Relaxed structures: GaAl2

Biaxial strain was applied to GaAl2 in the (0001) plane. Positive strain is tensile. Indices refer to the conventional cell of the ordered crystal (P-3m1). On the cubic axes of the simpler crystal in which Al and Ga aren't told apart, (0001) is of the type {111}. The atoms and the rest of the lattice relaxed, so that the only stress is the imposed one.

GaAl2 (P-3m1), relaxed in PBEsol (GPAW):
{"group": "P-3m1", "cell": {"a": 2.864, "c": 7.036}, "sites": [["Al", "2d", "1/3", "2/3", 0.3354], ["Ga", "1a", 0, 0, 0]]}

GaAl2 (P-3m1), -2.4% biaxial strain in the (0001) plane, relaxed in PBEsol (GPAW) (doubtful):
{"group": "P-3m1", "cell": {"a": 2.795, "c": 7.285}, "sites": [["Al", "2d", "1/3", "2/3", 0.3353], ["Ga", "1a", 0, 0, 0]]}

GaAl2 (P-3m1), -1.2% biaxial strain in the (0001) plane, relaxed in PBEsol (GPAW) (doubtful: the k-mesh, or the interpolation on it, may be too coarse):
{"group": "P-3m1", "cell": {"a": 2.83, "c": 7.074}, "sites": [["Al", "2d", "1/3", "2/3", 0.3355], ["Ga", "1a", 0, 0, 0]]}

GaAl2 (P-3m1), +1.2% biaxial strain in the (0001) plane, relaxed in PBEsol (GPAW) (doubtful):
{"group": "P-3m1", "cell": {"a": 2.898, "c": 6.918}, "sites": [["Al", "2d", "1/3", "2/3", 0.3354], ["Ga", "1a", 0, 0, 0]]}

GaAl2 (P-3m1), +2.4% biaxial strain in the (0001) plane, relaxed in PBEsol (GPAW) (doubtful):
{"group": "P-3m1", "cell": {"a": 2.933, "c": 6.863}, "sites": [["Al", "2d", "1/3", "2/3", 0.3351], ["Ga", "1a", 0, 0, 0]]}

GaAl2 (P-3m1), +2.4% biaxial strain in the (0001) plane, other dimensions held, relaxed in PBEsol (GPAW) (doubtful):
{"group": "P-3m1", "cell": {"a": 2.933, "c": 7.036}, "sites": [["Al", "2d", "1/3", "2/3", 0.3357], ["Ga", "1a", 0, 0, 0]]}
